Trigonal ZrTi2Pt3Si3 from first principles

The starting structure is that of TiPtSi (F-43m), with 1/3 of the Ti replaced by Zr in one ordered arrangement.

How was it computed?
The geometry is from HSE06 (VASP, 450 eV cutoff) under symmetry constraints. Values from r2SCAN (VASP) and the machine-learned potential PET-OMat-S+D3(BJ) follow a separate relaxation.

Computing times, on virtual CPUs of a shared Intel Xeon server
Method | k-points | One run
HSE06 (VASP) | 4×4×2 | not given
r2SCAN (VASP) | 8×8×3 | not given
GLLB-SC (GPAW) | 8×8×3 | 2 min on 2 CPUs
M08-SO (VASP) | 4×4×2 | not given
PET-OMat-S+D3(BJ) | n/a | under 1 s on 1 CPU
PBEsol+DMFT (w2dynamics) | 10×10×4 | not given
One run is the wall time to compute the 9-atom cell from scratch, at fixed geometry with those k-points, plus any analysis of its bands, orbitals and charges, which differs between methods. Semilocal runs correct the energies, forces and stresses of HSE06 (VASP) for a coarse k-mesh, and a single run's time leaves them out. DMFT's k-points and times are for primitive cells, which can have fewer atoms, and one run covers its bands and all the iterations of its loop.

Spin-orbit coupling is left out of the properties listed below, though the crystal holds Pt. The HSE06 k-mesh is coarse, which can put its gap about 0.05 eV off.

What does the calculation predict?
Method | Band gap (eV) | Formation energy (eV/atom) | Volume per atom (Å³) | Bulk modulus (GPa)
HSE06 | 1.81 | −1.140 | 17.37 | n/a
r2SCAN | 1.23 | −1.081 | 17.58 | n/a
PET-OMat-S+D3(BJ) | n/a | −0.953 | 17.22 | 172

In HSE06 the gap is indirect; the valence edge is mainly Ti d, Pt p and Zr d; the conduction edge is mainly Ti d. M08-SO typically makes a semiconductor's gap 1.7 eV too wide. The hybrid M08-SO in the program VASP disagrees on the band gap, giving 3.76 eV. HLE16 in the program VASP disagrees on the band gap, giving 0.75 eV. Dynamical mean-field theory (PBEsol+DMFT in w2dynamics; U = 3.7 eV and J = 0.57 eV on Ti d) describes the paramagnet at 600 K. Such results depend on U and J, and a gap is typically 0.6 eV off. The paramagnet is an insulator, whose states are 39% Ti d just below the gap and 69% just above. It has a gap of about 1.0 eV and no large unscreened d moment.

What is known of its stability?
At 0 K, PET-OMat-S+D3(BJ) finds no imaginary vibration in a supercell of 36 atoms.

Where are the atoms?
Trigonal, P3m1 (No. 156), with a = 4.187 Å, c = 10.294 Å
Si 1a (0, 0, 0.0030), 1c (2/3, 1/3, 0.6742), 1b (1/3, 2/3, 0.3252)
Ti 1b (1/3, 2/3, 0.8365), 1c (2/3, 1/3, 0.1634)
Zr 1a (0, 0, 0.5007)
Pt 1a (0, 0, 0.7591), 1c (2/3, 1/3, 0.4064), 1b (1/3, 2/3, 0.0815)